Relaxed structures: MnCo2Si

In MnCo2Si, every Co atom was replaced by Fe, Ni or Ru. Each began in the structure of MnCo2Si, and the atoms and the lattice relaxed within its symmetry.

MnRu2Si (Fm-3m), spin-polarized, not the ground state, relaxed in PBEsol (VASP):
{"group": "Fm-3m", "cell": {"a": 5.847}, "sites": [["Mn", "4a", 0, 0, 0], ["Ru", "8c", 0.25, 0.25, 0.25], ["Si", "4b", 0, 0, 0.5]]}

MnRu2Si (Fm-3m), held on the lattice of MnCo2Si, spin-polarized, relaxed in PBEsol (VASP):
{"group": "Fm-3m", "cell": {"a": 5.56}, "sites": [["Mn", "4a", 0, 0, 0], ["Ru", "8c", 0.25, 0.25, 0.25], ["Si", "4b", 0, 0, 0.5]]}
